Computed properties of CdMg6Se2Te5 (R3m)

This crystal was modelled from CdHg6Se2Te5 (R3m; itself made from HgTe by substitution) by replacing Hg by Mg.

VASP relaxed the cell in PBE, with PBE PAW potentials (Mg, Se, Cd, Te), a 450 eV cutoff, Gaussian smearing of 0.02 eV. A copy was also relaxed with the machine-learned potential MACE-MPA-0.

Computing times, on virtual CPUs of a shared server
Method | k-points | One run
PBE (VASP) | 6×6×6 | 3.1 min on 2 CPUs
MACE-MPA-0 | n/a | under 1 s on 1 CPU
One run is the wall time to compute the 14-atom cell from scratch, at fixed geometry with those k-points, plus any analysis of its bands, orbitals and charges, which differs between methods.

Spin-orbit coupling is left out of the properties listed below, though the crystal holds Te.

The crystal is trigonal (R3m). Its primitive cell in extended XYZ format, in Å:
14
Lattice="2.2551 3.906 0 -2.2551 3.906 0 0 -2.604 25.7838" pbc="T T T"
Se 0 5.208 22.851
Se 0 2.604 15.737
Cd 0 5.208 3.509
Te 0 0 19.338
Te 0 5.208 12.224
Te 0 0 8.41
Te 0 2.604 4.6
Te 0 5.208 0.657
Mg 0 5.208 25.447
Mg 0 0 22.152
Mg 0 2.604 18.331
Mg 0 5.208 15.038
Mg 0 0 11.226
Mg 0 2.604 7.413

Cd has 4 Te at 2.82 to 2.85 Å.

Property | Method and value
Band gap (eV) | PBE gives 1.31
Formation energy (eV/atom) | PBE gives −0.902, MACE-MPA-0 gives −0.922
Volume per atom (Å³) | PBE gives 32.45, MACE-MPA-0 gives 32.55
Bulk modulus (GPa) | MACE-MPA-0 gives 39
Harmonic-mean electron mass (m_e) | PBE gives 0.170
Harmonic-mean hole mass (m_e) | PBE gives 0.39

In PBE the gap is direct; the valence edge is mainly Te p.

At 0 K, MACE-MPA-0 finds no imaginary vibration in a supercell of 56 atoms.